Relaxed structures from a DFT study of Na on As's site in As2Se3 (C2/m)

They can include metastable forms and reference structures, such as a clean host or a free molecule. Learned potentials proposed many of the starting structures, and made any amorphous part.

A periodic cell (19 As, 1 Na and 30 Se atoms, charge -2), relaxed in r2SCAN+rVV10:
50
Lattice="-0.8078 0 9.4708 6.8407 -9.333 0.0162 6.8407 9.333 0.0162" pbc="T T T"
Se 5.06 -5.532 0.3
Se 4.991 -1.855 0.338
Se 11.979 0.003 0.312
Se 4.989 1.865 0.337
Se 5.059 5.54 0.3
As 9.532 -3.797 1.233
As 9.532 3.804 1.235
As 9.682 0.003 1.333
As 2.597 -1.75 1.552
As 2.595 1.757 1.551
Se 7.012 -7.32 2.683
Se 7.1 -3.614 2.663
Se 7.191 0.003 2.689
Se 7.1 3.62 2.663
Se 7.013 7.325 2.683
Se 3.428 0.005 3.098
Se 3.385 -3.721 3.221
Se 10.395 -1.875 3.235
Se 10.394 1.88 3.237
Se 3.386 3.727 3.219
As 7.912 -5.574 4.011
As 7.911 5.581 4.014
As 8.139 -1.849 4.06
As 8.138 1.854 4.06
Na 1 0.001 4.645
As 11.521 0.004 5.316
As 4.854 -5.568 5.378
As 4.792 -1.854 5.408
As 4.792 1.86 5.409
As 4.856 5.575 5.378
Se 9.484 -3.708 6.285
Se 2.553 -1.886 6.291
Se 2.553 1.893 6.291
Se 9.483 3.715 6.288
Se 9.387 0.004 6.355
Se 5.833 -7.478 6.662
Se 5.822 -3.658 6.728
Se 5.783 0.003 6.739
Se 5.823 3.666 6.727
Se 5.833 7.486 6.662
As 3.322 -3.664 8.21
As 10.263 -1.905 8.178
As 10.264 1.91 8.178
As 3.322 3.668 8.208
As 3.284 0.002 8.305
Se 7.858 -5.532 9.132
Se 7.857 5.536 9.133
Se 7.954 -1.827 9.172
Se 0.955 0.001 9.244
Se 7.955 1.833 9.171

A periodic cell (19 As, 1 Na and 30 Se atoms), relaxed in r2SCAN+rVV10:
50
Lattice="-0.8078 0 9.4708 6.8407 -9.333 0.0162 6.8407 9.333 0.0162" pbc="T T T"
Se 5.08 -5.59 0.203
Se 5.12 -1.921 0.192
Se 11.903 0.004 0.324
Se 4.983 1.785 0.413
Se 5.083 5.607 0.42
As 2.815 -1.935 1.098
As 9.566 -0.018 1.335
As 9.558 3.753 1.277
As 9.564 -3.8 1.355
As 2.379 1.769 1.384
Se 6.878 -7.277 2.56
Se 7.071 -3.61 2.619
Se 7.104 0.025 2.683
Se 7.199 3.84 2.726
Se 7.579 7.877 2.975
Se 3.639 -3.731 3.144
Se 2.792 -0.231 3.204
Se 10.322 1.868 3.235
Se 3.284 3.628 3.219
Se 10.278 -1.9 3.279
As 7.813 -5.58 3.947
As 8.07 1.927 4.037
As 8.015 -1.83 4.07
As 8.341 5.679 4.197
Na 0.746 0.413 5.105
As 4.828 -5.637 5.29
As 11.402 -0.072 5.349
As 4.846 -1.848 5.367
As 4.848 5.546 5.395
As 4.939 1.855 5.454
Se 2.604 -1.876 6.227
Se 9.433 3.718 6.208
Se 9.498 -3.794 6.362
Se 9.28 -0.069 6.37
Se 2.721 1.953 6.392
Se 5.698 -7.464 6.71
Se 5.815 -3.714 6.669
Se 5.939 3.683 6.73
Se 5.775 7.455 6.673
Se 5.848 -0.016 6.791
As 3.379 -3.785 8.018
As 10.199 -1.958 8.216
As 3.419 0.08 8.228
As 10.206 1.826 8.238
As 3.423 3.685 8.305
Se 7.888 5.501 9.048
Se 1.006 -0.06 9.076
Se 7.91 -5.581 9.15
Se 7.899 -1.901 9.21
Se 7.869 1.828 9.252

A periodic cell (19 As, 1 Na and 30 Se atoms, charge -2), relaxed in r2SCAN+rVV10:
50
Lattice="-0.8078 0 9.4708 6.8407 -9.333 0.0162 6.8407 9.333 0.0162" pbc="T T T"
Se 5.003 -5.642 0.314
Se 5.002 5.642 0.315
Se 5.066 -1.976 0.414
Se 11.798 0 0.361
Se 5.066 1.976 0.413
As 9.47 0.001 1.244
As 2.72 -1.788 1.281
As 2.719 1.789 1.28
As 9.49 -3.759 1.365
As 9.488 3.758 1.366
Se 7.065 -3.782 2.711
Se 6.984 -0.001 2.663
Se 7.067 3.781 2.711
Se 7.126 -7.453 2.881
Se 7.126 7.452 2.882
Se 3.49 -3.815 3.238
Se 10.214 -1.838 3.161
Se 3.543 0 3.204
Se 10.213 1.836 3.16
Se 3.489 3.813 3.234
As 7.975 -1.87 4.018
As 7.974 1.867 4.018
As 8.141 -5.619 4.221
As 1.323 -0.001 4.183
As 8.143 5.619 4.225
As 4.795 -1.886 5.294
As 4.798 1.884 5.297
As 4.79 -5.586 5.401
As 4.793 5.585 5.402
As 11.702 -0.001 5.458
Se 2.569 -1.919 6.166
Se 2.571 1.919 6.168
Se 9.424 -3.688 6.314
Se 9.449 -0.001 6.254
Se 9.422 3.686 6.315
Se 5.822 -0.002 6.56
Se 5.815 -3.725 6.713
Se 5.815 3.723 6.718
Se 5.804 -7.472 6.796
Se 5.807 7.471 6.795
Na 3.45 -0.001 8.07
As 10.143 -1.882 8.165
As 10.143 1.879 8.164
As 3.418 -3.699 8.299
As 3.418 3.695 8.296
Se 7.819 -1.893 9.126
Se 7.818 1.891 9.127
Se 7.884 -5.656 9.18
Se 7.884 5.654 9.18
Se 0.919 -0.002 9.357

A periodic cell (19 As, 1 Na and 30 Se atoms), relaxed in r2SCAN+rVV10:
50
Lattice="-0.8078 0 9.4708 6.8407 -9.333 0.0162 6.8407 9.333 0.0162" pbc="T T T"
Se 1.394 0.13 0.07
Se 5 -5.527 0.313
Se 5.122 5.595 0.344
Se 11.788 0.08 0.417
Se 5 1.84 0.368
As 9.586 -3.636 1.285
As 2.386 -1.743 1.281
As 9.47 0.067 1.27
As 2.724 1.831 1.348
As 9.542 3.786 1.358
Se 6.957 -0.062 2.635
Se 7.148 -3.739 2.672
Se 7.052 3.702 2.71
Se 7.286 7.406 2.766
Se 7.174 -7.305 2.981
Se 10.181 1.804 3.116
Se 3.521 -3.855 3.175
Se 10.248 -1.799 3.158
Se 3.53 0.052 3.198
Se 3.647 3.848 3.375
As 7.991 -1.841 4.007
As 7.908 1.827 3.998
As 8.197 5.542 4.206
As 8.132 -5.479 4.275
As 1.442 0.225 4.316
As 4.595 2.276 4.99
As 4.734 -5.77 5.267
As 4.894 5.73 5.439
As 4.888 -2.025 5.511
As 11.806 -0.019 5.493
Se 2.562 -2.03 6.068
Se 2.461 1.984 6.081
Se 9.348 3.583 6.211
Se 9.518 -3.623 6.358
Se 9.549 -0.04 6.353
Se 5.77 -4.018 6.646
Se 5.819 3.769 6.585
Se 5.842 -7.484 6.782
Se 5.945 7.517 6.866
Se 5.517 -0.683 7.425
Na 2.86 0.048 7.998
As 3.358 -3.768 8.111
As 10.278 -1.856 8.18
As 10.122 1.845 8.163
As 3.467 3.722 8.378
Se 7.956 -2.003 9.128
Se 7.818 1.857 9.079
Se 7.851 5.684 9.137
Se 7.943 -5.606 9.172
Se 4.574 -1.871 9.331

A periodic cell (19 As, 1 Na and 30 Se atoms), relaxed in r2SCAN+rVV10 with forces of up to 0.12 eV/Å left:
50
Lattice="-0.8078 0 9.4708 6.8407 -9.333 0.0162 6.8407 9.333 0.0162" pbc="T T T"
Se 4.988 -5.567 0.319
Se 4.973 -1.864 0.276
Se 11.763 -0.004 0.323
Se 4.98 1.864 0.266
Se 4.989 5.563 0.311
As 9.496 -0.008 1.136
As 2.525 -1.839 1.266
As 2.532 1.834 1.264
As 9.531 -3.789 1.417
As 9.53 3.781 1.421
Se 6.972 -7.423 2.597
Se 6.966 7.417 2.597
Se 7.05 -3.693 2.722
Se 7.043 3.683 2.72
Se 7.065 -0.003 2.809
Se 4.752 0.007 3.123
Se 3.329 -3.703 3.155
Se 10.252 -1.896 3.182
Se 10.245 1.894 3.183
Se 3.341 3.698 3.15
As 7.85 -5.709 3.954
As 7.836 5.701 3.954
As 8.095 -2.049 4.244
As 8.085 2.038 4.243
Na 0.975 -0.002 4.633
As 11.512 -0.001 5.336
As 4.855 -5.582 5.414
As 4.984 -1.836 5.395
As 4.989 1.806 5.381
As 4.862 5.576 5.411
Se 2.709 -1.858 6.145
Se 2.718 1.842 6.134
Se 9.409 -3.764 6.25
Se 9.334 0.001 6.268
Se 9.405 3.761 6.261
Se 5.773 -7.499 6.662
Se 5.772 7.498 6.661
Se 5.911 -0.012 6.803
Se 5.821 -3.837 6.889
Se 5.817 3.839 6.891
As 10.107 -1.958 8.139
As 3.334 -0.008 8.106
As 10.108 1.95 8.145
As 3.384 -3.687 8.2
As 3.395 3.68 8.19
Se 0.975 -0.005 8.997
Se 7.832 -1.917 9.104
Se 7.834 1.909 9.107
Se 7.841 -5.736 9.237
Se 7.839 5.732 9.239

A periodic cell (19 As, 1 Na and 30 Se atoms), relaxed in r2SCAN+rVV10 with forces of up to 0.13 eV/Å left:
50
Lattice="-0.8078 0 9.4708 6.8407 -9.333 0.0162 6.8407 9.333 0.0162" pbc="T T T"
Se 5.013 -5.559 0.317
Se 4.981 -1.851 0.287
Se 11.802 -0.009 0.309
Se 4.979 1.865 0.277
Se 5.004 5.557 0.302
As 9.532 0.007 1.122
As 2.528 -1.843 1.245
As 2.534 1.839 1.251
As 9.546 -3.79 1.427
As 9.556 3.785 1.416
Se 6.962 -7.417 2.594
Se 6.949 7.4 2.581
Se 7.082 -3.68 2.744
Se 7.057 3.669 2.701
Se 7.11 0.001 2.813
Se 3.329 -3.694 3.141
Se 4.793 0.018 3.131
Se 3.349 3.685 3.135
Se 10.303 -1.91 3.188
Se 10.274 1.909 3.176
As 7.829 5.687 3.932
As 7.856 -5.716 3.95
As 8.104 2.024 4.221
As 8.162 -2.055 4.28
Na 1.074 -0.017 4.552
As 11.572 0.003 5.328
As 4.901 -5.572 5.433
As 5.037 -1.828 5.398
As 5.034 1.807 5.386
As 4.897 5.573 5.415
Se 2.758 -1.861 6.129
Se 2.756 1.834 6.111
Se 9.433 -3.773 6.239
Se 9.386 0.01 6.248
Se 9.446 3.769 6.267
Se 5.809 -7.492 6.67
Se 5.805 7.495 6.658
Se 5.949 -0.008 6.809
Se 5.858 -3.826 6.906
Se 5.839 3.845 6.91
As 10.139 -1.951 8.143
As 3.341 -0.007 8.099
As 10.142 1.961 8.13
As 3.408 -3.687 8.197
As 3.411 3.679 8.185
Se 0.984 -0.003 8.965
Se 7.863 -1.905 9.105
Se 7.865 1.904 9.095
Se 7.848 -5.728 9.24
Se 7.852 5.729 9.222

A periodic cell (39 As, 1 Na and 60 Se atoms, charge -2), relaxed in r2SCAN+rVV10:
100
Lattice="-13.6814 0 -0.0324 -6.0329 9.333 -9.487 -6.0329 -9.333 -9.487" pbc="T T T"
Se -13.872 0.001 -18.609
As -16.221 0.003 -17.629
Se -11.888 -2.02 -16.249
Se -18.655 0.001 -16.227
Se -11.887 2.024 -16.249
Se -22.284 -0.001 -15.863
Se -15.431 -1.877 -15.791
Se -15.428 1.877 -15.791
As -10.982 -3.761 -14.894
As -10.977 3.761 -14.892
As -17.665 -1.867 -14.841
As -17.663 1.871 -14.839
Na -11.075 0.001 -14.298
As -14.112 -3.757 -13.601
As -20.998 -1.872 -13.621
As -14.235 -0.002 -13.638
As -20.998 1.871 -13.622
As -14.114 3.756 -13.604
Se -16.35 -3.719 -12.696
Se -16.422 -0.001 -12.654
Se -16.351 3.719 -12.698
Se -9.511 -5.61 -12.61
Se -9.528 -1.873 -12.623
Se -9.528 1.873 -12.624
Se -9.511 5.612 -12.609
Se -13.13 -1.851 -12.269
Se -19.98 -0.001 -12.262
Se -13.134 1.85 -12.27
Se -19.968 3.711 -12.252
Se -13.117 -5.617 -12.216
Se -19.967 -3.713 -12.249
Se -13.121 5.616 -12.217
As -8.715 -7.477 -10.76
As -8.736 -3.767 -10.762
As -15.59 -1.905 -10.784
As -8.753 -0.002 -10.798
As -15.592 1.896 -10.784
As -8.736 3.761 -10.761
As -8.717 7.475 -10.761
As -15.638 -5.687 -10.744
As -15.638 5.681 -10.746
Se -11.056 -7.473 -9.797
Se -17.949 -5.564 -9.819
Se -11.083 -3.742 -9.801
Se -17.902 -1.855 -9.805
Se -11.086 0 -9.805
Se -17.905 1.85 -9.806
Se -11.084 3.743 -9.803
Se -17.95 5.564 -9.825
Se -11.059 7.476 -9.797
Se -14.733 -3.753 -9.163
Se -14.698 0.002 -9.161
Se -14.734 3.755 -9.166
Se -14.721 -7.465 -9.148
Se -7.868 -5.571 -9.133
Se -7.886 -1.858 -9.137
Se -7.885 1.86 -9.135
Se -7.869 5.572 -9.135
Se -14.723 7.462 -9.149
As -10.214 -5.586 -8.174
As -17.09 -3.788 -8.225
As -10.207 -1.859 -8.166
As -16.999 0.002 -8.154
As -10.207 1.865 -8.166
As -17.092 3.791 -8.229
As -10.216 5.592 -8.177
As -17.163 -7.574 -7.918
As -17.162 7.574 -7.918
Se -5.847 -3.637 -6.755
Se -5.85 3.637 -6.757
Se -12.657 -5.599 -6.72
Se -12.681 -1.869 -6.714
Se -5.828 0.001 -6.73
Se -12.681 1.875 -6.717
Se -12.659 5.602 -6.723
Se -16.315 -5.588 -6.267
Se -9.427 -3.722 -6.306
Se -16.262 -1.861 -6.274
Se -9.445 0.003 -6.312
Se -16.264 1.866 -6.276
Se -9.43 3.725 -6.306
Se -16.32 5.588 -6.269
As -4.837 -1.847 -5.359
As -11.674 0.002 -5.361
As -4.839 1.849 -5.361
As -11.644 -3.725 -5.335
As -11.648 3.73 -5.338
As -14.946 -3.73 -4.119
As -8.109 -1.852 -4.059
As -14.948 0.001 -4.136
As -8.106 1.853 -4.056
As -14.944 3.73 -4.115
Se -10.361 -1.873 -3.179
Se -10.359 1.876 -3.176
Se -3.474 0.001 -3.105
Se -13.915 -1.868 -2.766
Se -13.913 1.87 -2.765
Se -7.104 -0.001 -2.688
As -9.586 -0.001 -1.119
Se -11.952 0.002 -0.185

A periodic cell (39 As, 1 Na and 60 Se atoms), relaxed in r2SCAN+rVV10:
100
Lattice="-13.6814 0 -0.0324 -6.0329 9.333 -9.487 -6.0329 -9.333 -9.487" pbc="T T T"
Se -14.064 0.001 -18.5
As -16.384 0 -17.856
Se -11.765 -1.998 -16.293
Se -11.768 2.004 -16.297
Se -18.863 -0.009 -16.213
Se -15.557 -1.878 -15.814
Se -15.55 1.877 -15.816
Se -21.179 -0.008 -15.66
As -10.878 -3.775 -14.903
As -10.879 3.775 -14.906
As -17.674 -2.083 -14.693
As -17.657 2.097 -14.676
Na -11.119 0.006 -14.246
As -14.166 -3.724 -13.762
As -14.289 -0.008 -13.76
As -14.174 3.717 -13.776
As -20.812 1.825 -13.655
As -20.812 -1.833 -13.642
Se -16.414 -3.747 -12.812
Se -9.381 -1.848 -12.771
Se -9.377 1.849 -12.773
Se -16.423 3.748 -12.825
Se -16.447 -0.002 -12.671
Se -9.435 -5.653 -12.643
Se -9.433 5.651 -12.644
Se -13.144 -1.849 -12.433
Se -13.151 1.847 -12.441
Se -13.16 -5.56 -12.326
Se -13.168 5.552 -12.33
Se -19.871 -0.001 -12.202
Se -19.889 -3.88 -12.054
Se -19.891 3.875 -12.061
As -8.693 0.004 -10.892
As -8.76 -7.44 -10.825
As -15.508 -5.722 -10.798
As -8.641 -3.755 -10.789
As -15.612 -1.895 -10.844
As -15.615 1.875 -10.849
As -8.636 3.757 -10.79
As -15.498 5.715 -10.796
As -8.758 7.438 -10.828
Se -11.092 -7.443 -9.959
Se -11.059 0.004 -9.959
Se -11.089 7.441 -9.961
Se -11.084 -3.703 -9.861
Se -17.89 -1.926 -9.862
Se -17.892 1.92 -9.866
Se -11.083 3.705 -9.863
Se -17.884 -5.742 -9.725
Se -17.884 5.734 -9.725
Se -14.596 -7.466 -9.294
Se -14.729 0.005 -9.269
Se -14.591 7.456 -9.298
Se -14.671 -3.752 -9.193
Se -7.854 -1.857 -9.205
Se -7.851 1.857 -9.204
Se -14.669 3.757 -9.2
Se -7.915 -5.558 -9.131
Se -7.912 5.558 -9.129
As -10.222 -1.845 -8.295
As -10.22 1.853 -8.291
As -10.26 -5.519 -8.202
As -17.039 0.007 -8.235
As -10.259 5.523 -8.206
As -17.201 -7.457 -8.121
As -16.947 -3.736 -8.144
As -16.946 3.746 -8.147
As -17.208 7.456 -8.125
Se -5.796 -3.659 -6.771
Se -12.682 -1.819 -6.821
Se -5.82 0.003 -6.789
Se -12.681 1.826 -6.827
Se -5.798 3.662 -6.769
Se -12.702 -5.514 -6.652
Se -12.706 5.516 -6.664
Se -9.449 -3.703 -6.418
Se -16.245 -1.835 -6.397
Se -9.414 0.003 -6.351
Se -16.243 1.836 -6.397
Se -9.45 3.708 -6.417
Se -16.24 -5.546 -6.29
Se -16.24 5.541 -6.29
As -11.671 -3.622 -5.403
As -4.814 -1.84 -5.413
As -11.658 0.002 -5.449
As -4.811 1.844 -5.414
As -11.674 3.63 -5.41
As -8.117 -1.857 -4.183
As -8.111 1.851 -4.182
As -14.791 0 -4.069
As -14.791 -3.715 -4.031
As -14.79 3.713 -4.026
Se -10.323 -1.861 -3.23
Se -3.389 -0.001 -3.178
Se -10.316 1.864 -3.222
Se -7.103 -0.005 -2.798
Se -13.838 -1.823 -2.682
Se -13.839 1.821 -2.677
As -9.476 -0.003 -1.271
Se -11.93 -0.003 -0.252

A periodic cell (39 As, 1 Na and 60 Se atoms), relaxed in r2SCAN+rVV10:
100
Lattice="-13.6814 0 -0.0324 -6.0329 9.333 -9.487 -6.0329 -9.333 -9.487" pbc="T T T"
Se -14.073 -0.013 -18.506
As -16.398 -0.005 -17.867
Se -11.758 -1.993 -16.293
Se -11.781 1.973 -16.291
Se -18.879 0.024 -16.223
Se -15.545 -1.888 -15.829
Se -15.622 1.85 -15.826
Se -21.194 0.009 -15.668
As -10.868 -3.78 -14.924
As -10.907 3.767 -14.917
As -17.767 2.042 -14.756
As -17.605 -2.152 -14.639
Na -11.153 -0.006 -14.21
As -14.162 -3.739 -13.782
As -14.304 -0.019 -13.763
As -14.195 3.699 -13.761
As -20.811 -1.822 -13.675
As -20.83 1.834 -13.632
Se -16.424 -3.775 -12.853
Se -9.37 -1.866 -12.791
Se -9.395 1.842 -12.76
Se -16.414 3.724 -12.792
Se -16.453 -0.004 -12.675
Se -9.426 -5.667 -12.649
Se -9.44 5.639 -12.642
Se -13.159 -1.865 -12.445
Se -13.162 1.829 -12.438
Se -13.174 -5.559 -12.332
Se -13.158 5.54 -12.331
Se -19.883 -0.001 -12.209
Se -19.897 -3.875 -12.055
Se -19.899 3.862 -12.047
As -8.707 -0.01 -10.9
As -15.626 1.88 -10.871
As -8.767 -7.452 -10.828
As -15.519 -5.741 -10.789
As -8.646 -3.77 -10.797
As -15.624 -1.876 -10.839
As -8.648 3.744 -10.79
As -15.494 5.691 -10.811
As -8.764 7.426 -10.826
Se -11.1 -7.457 -9.973
Se -11.069 -0.018 -9.969
Se -11.094 7.416 -9.963
Se -11.094 -3.714 -9.871
Se -17.905 -1.926 -9.876
Se -17.898 1.907 -9.877
Se -11.093 3.692 -9.856
Se -17.891 -5.76 -9.726
Se -17.874 5.72 -9.726
Se -14.606 -7.463 -9.297
Se -14.739 -0.026 -9.275
Se -14.59 7.448 -9.297
Se -14.687 -3.757 -9.201
Se -7.868 -1.87 -9.213
Se -7.861 1.842 -9.216
Se -14.667 3.738 -9.208
Se -7.927 -5.569 -9.131
Se -7.915 5.543 -9.135
As -10.231 -1.863 -8.3
As -10.229 1.832 -8.297
As -10.279 -5.528 -8.215
As -16.967 -3.739 -8.157
As -17.054 -0.001 -8.246
As -16.947 3.731 -8.156
As -10.263 5.5 -8.211
As -17.215 -7.462 -8.116
As -17.19 7.439 -8.129
Se -5.819 -3.67 -6.783
Se -12.699 -1.839 -6.837
Se -5.829 -0.008 -6.803
Se -12.687 1.791 -6.846
Se -5.795 3.654 -6.786
Se -12.737 -5.518 -6.709
Se -12.686 5.502 -6.642
Se -9.478 -3.733 -6.424
Se -16.264 -1.851 -6.412
Se -9.431 -0.022 -6.355
Se -16.249 1.809 -6.415
Se -9.459 3.678 -6.431
Se -16.268 -5.55 -6.294
Se -16.229 5.517 -6.301
As -11.67 -0.021 -5.46
As -11.7 -3.647 -5.428
As -4.829 -1.85 -5.431
As -4.819 1.834 -5.434
As -11.677 3.59 -5.424
As -8.112 -1.873 -4.175
As -8.123 1.838 -4.177
As -14.781 -0.016 -4.059
As -14.799 -3.722 -4.022
As -14.779 3.695 -4.016
Se -10.314 -1.882 -3.227
Se -3.377 -0.013 -3.176
Se -10.323 1.847 -3.227
Se -7.109 -0.008 -2.799
Se -13.839 -1.84 -2.672
Se -13.841 1.803 -2.663
As -9.49 -0.026 -1.269
Se -11.92 -0.024 -0.249

A periodic cell (40 As and 60 Se atoms), relaxed in r2SCAN+rVV10:
100
Lattice="-13.6814 0 -0.0324 -6.0329 9.333 -9.487 -6.0329 -9.333 -9.487" pbc="T T T"
Se -13.862 0 -18.641
As -16.201 0.005 -17.658
Se -18.66 0.002 -16.254
Se -11.83 -1.872 -16.218
Se -11.834 1.867 -16.225
Se -15.436 -1.869 -15.798
Se -22.273 -0.002 -15.814
Se -15.434 1.878 -15.804
As -10.822 -3.736 -14.856
As -17.671 -1.858 -14.878
As -10.822 0.002 -14.855
As -17.669 1.878 -14.885
As -10.831 3.738 -14.862
As -14.1 -3.744 -13.591
As -20.949 -1.877 -13.615
As -14.101 -0.001 -13.592
As -20.95 1.866 -13.61
As -14.084 3.738 -13.577
Se -16.334 -3.739 -12.669
Se -9.502 -1.873 -12.659
Se -16.338 0.01 -12.679
Se -9.501 1.875 -12.654
Se -16.322 3.741 -12.657
Se -9.486 -5.614 -12.645
Se -9.486 5.609 -12.645
Se -13.099 -5.613 -12.223
Se -19.944 -3.744 -12.246
Se -13.106 -1.872 -12.215
Se -19.949 -0.004 -12.24
Se -13.092 1.868 -12.212
Se -19.942 3.734 -12.238
Se -13.082 5.605 -12.218
As -8.701 -7.48 -10.783
As -15.552 -5.617 -10.801
As -8.726 -3.747 -10.795
As -15.56 -1.875 -10.809
As -8.723 -0.004 -10.779
As -15.551 1.871 -10.803
As -8.72 3.731 -10.788
As -15.546 5.6 -10.796
As -8.697 7.461 -10.779
Se -11.045 -7.48 -9.806
Se -17.895 -5.62 -9.817
Se -11.062 -3.744 -9.819
Se -17.906 -1.878 -9.831
Se -11.07 0 -9.807
Se -17.893 1.874 -9.828
Se -11.057 3.735 -9.804
Se -17.88 5.604 -9.814
Se -11.044 7.465 -9.793
Se -14.68 -7.457 -9.172
Se -7.849 -5.592 -9.161
Se -14.694 -3.726 -9.186
Se -7.863 -1.862 -9.163
Se -14.695 -0.004 -9.178
Se -7.858 1.862 -9.162
Se -14.685 3.723 -9.172
Se -7.838 5.593 -9.16
Se -14.672 7.472 -9.16
As -17.021 -7.46 -8.192
As -10.189 -5.599 -8.19
As -17.039 -3.72 -8.202
As -10.201 -1.864 -8.187
As -17.032 -0.001 -8.204
As -10.198 1.863 -8.177
As -17.026 3.722 -8.189
As -10.183 5.601 -8.183
As -17.011 7.468 -8.186
Se -12.651 -5.594 -6.77
Se -5.811 -3.73 -6.754
Se -12.665 -1.867 -6.774
Se -5.822 0.001 -6.755
Se -12.652 1.865 -6.76
Se -5.804 3.728 -6.751
Se -12.634 5.601 -6.759
Se -16.249 -5.593 -6.33
Se -9.425 -3.725 -6.323
Se -16.267 -1.864 -6.342
Se -9.425 -0.01 -6.324
Se -16.263 1.849 -6.339
Se -9.406 3.715 -6.313
Se -16.239 5.586 -6.324
As -11.659 -3.723 -5.407
As -4.819 -1.862 -5.39
As -11.659 -0.001 -5.405
As -4.818 1.862 -5.387
As -11.634 3.735 -5.388
As -14.905 -3.737 -4.116
As -8.064 -1.872 -4.096
As -14.893 -0.008 -4.103
As -8.067 1.853 -4.101
As -14.905 3.721 -4.12
Se -10.292 -1.865 -3.16
Se -3.445 -0.002 -3.152
Se -10.299 1.852 -3.176
Se -13.897 -1.87 -2.739
Se -7.058 -0.008 -2.735
Se -13.894 1.857 -2.744
As -9.509 -0.011 -1.305
Se -11.844 -0.01 -0.329

A periodic cell (19 As, 1 Na and 30 Se atoms), relaxed in HSE06:
50
Lattice="-0.8078 0 9.4708 6.8407 -9.333 0.0162 6.8407 9.333 0.0162" pbc="T T T"
Se 4.999 -1.815 0.228
Se 5.001 1.833 0.207
Se 4.944 -5.526 0.325
Se 11.664 -0.009 0.302
Se 4.937 5.516 0.299
As 9.372 -0.005 0.971
As 2.394 -1.816 1.296
As 2.408 1.821 1.289
As 9.561 -3.824 1.465
As 9.57 3.799 1.48
Se 7.047 -7.382 2.613
Se 7.03 7.363 2.599
Se 7.042 -3.706 2.82
Se 7.025 3.696 2.796
Se 7.049 0.004 2.861
Se 10.212 1.884 3.149
Se 3.361 3.757 3.14
Se 3.347 -3.759 3.154
Se 10.221 -1.888 3.151
Se 4.76 0.048 3.233
As 7.936 -5.651 4.018
As 7.915 5.631 4.012
As 8.09 2.014 4.234
As 8.121 -2.035 4.263
Na 1.088 -0.018 4.58
As 11.596 0.007 5.33
As 4.845 -5.599 5.41
As 4.987 -1.853 5.427
As 5.008 1.755 5.378
As 4.852 5.6 5.412
Se 2.754 1.881 6.032
Se 2.727 -1.914 6.089
Se 9.409 -3.719 6.231
Se 9.41 0.01 6.245
Se 9.416 3.723 6.258
Se 5.808 -7.506 6.639
Se 5.805 7.525 6.631
Se 5.787 -3.878 6.885
Se 5.849 -0.04 6.857
Se 5.771 3.906 6.9
As 10.089 -1.955 8.098
As 10.088 1.955 8.095
As 3.369 -3.639 8.221
As 3.368 -0.006 8.199
As 3.399 3.635 8.179
Se 7.835 -1.905 8.99
Se 7.835 1.904 8.994
Se 0.903 0 9.13
Se 7.834 -5.769 9.262
Se 7.84 5.774 9.253

A periodic cell (19 As, 1 Na and 30 Se atoms, charge -2), relaxed in HSE06:
50
Lattice="-0.8078 0 9.4708 6.8407 -9.333 0.0162 6.8407 9.333 0.0162" pbc="T T T"
Se 5.051 -5.538 0.278
Se 4.975 -1.855 0.316
Se 11.969 0.003 0.301
Se 4.974 1.863 0.316
Se 5.05 5.547 0.278
As 9.561 -3.795 1.214
As 9.562 3.801 1.217
As 9.718 0.003 1.325
As 2.568 -1.749 1.575
As 2.568 1.754 1.575
Se 7.051 -7.3 2.695
Se 7.132 -3.602 2.672
Se 7.218 0.003 2.695
Se 7.132 3.609 2.672
Se 7.052 7.306 2.694
Se 3.442 0.004 3.078
Se 3.392 -3.723 3.213
Se 10.391 -1.861 3.24
Se 10.39 1.866 3.242
Se 3.392 3.729 3.212
As 7.952 -5.535 4.007
As 7.952 5.541 4.008
As 8.149 -1.837 4.056
As 8.148 1.842 4.056
Na 1.005 0.004 4.636
As 11.507 0.004 5.307
As 4.841 -5.58 5.37
As 4.745 -1.848 5.44
As 4.743 1.854 5.439
As 4.843 5.587 5.369
Se 9.49 -3.696 6.284
Se 2.529 -1.907 6.318
Se 2.529 1.915 6.319
Se 9.488 3.704 6.287
Se 9.391 0.004 6.357
Se 5.818 -7.479 6.625
Se 5.818 7.486 6.625
Se 5.798 -3.664 6.697
Se 5.798 3.671 6.695
Se 5.733 0.004 6.76
As 3.314 -3.651 8.213
As 10.249 -1.906 8.167
As 10.249 1.91 8.167
As 3.313 3.654 8.212
As 3.265 0.001 8.363
Se 7.879 -5.51 9.138
Se 7.879 5.515 9.139
Se 7.983 -1.826 9.179
Se 7.984 1.831 9.179
Se 0.942 0.001 9.302

A periodic cell (19 As, 1 Na and 30 Se atoms), relaxed in DD-RSH-CAM:
50
Lattice="-0.8078 0 9.4708 6.8407 -9.333 0.0162 6.8407 9.333 0.0162" pbc="T T T"
Se 4.974 1.855 0.247
Se 4.968 -5.558 0.296
Se 4.968 -1.852 0.256
Se 11.733 -0.004 0.312
Se 4.97 5.55 0.287
As 9.468 -0.007 1.1
As 2.497 -1.837 1.27
As 2.506 1.834 1.268
As 9.536 -3.803 1.431
As 9.535 3.793 1.437
Se 7.009 -7.396 2.595
Se 7.002 7.388 2.591
Se 7.073 -3.699 2.762
Se 7.085 -0.001 2.84
Se 7.064 3.691 2.756
Se 3.343 -3.708 3.145
Se 4.77 0.013 3.128
Se 3.354 3.705 3.14
Se 10.253 -1.89 3.188
Se 10.246 1.885 3.189
As 7.897 -5.691 3.976
As 7.884 5.681 3.974
As 8.119 -2.039 4.265
As 8.106 2.028 4.259
Na 1.006 -0.008 4.585
As 11.51 0 5.328
As 4.839 -5.595 5.401
As 4.973 -1.836 5.395
As 4.982 1.797 5.378
As 4.844 5.59 5.4
Se 2.71 -1.856 6.133
Se 2.723 1.839 6.113
Se 9.408 -3.754 6.25
Se 9.33 0.001 6.263
Se 9.407 3.752 6.26
Se 5.753 -7.508 6.649
Se 5.751 7.51 6.646
Se 5.888 -0.016 6.801
Se 5.785 -3.853 6.881
Se 5.78 3.858 6.885
As 10.095 -1.956 8.135
As 3.336 -0.007 8.129
As 10.095 1.949 8.135
As 3.385 -3.672 8.203
As 3.396 3.664 8.189
Se 0.974 -0.003 9.026
Se 7.834 -1.914 9.1
Se 7.837 1.908 9.103
Se 7.842 -5.735 9.262
Se 7.842 5.731 9.262
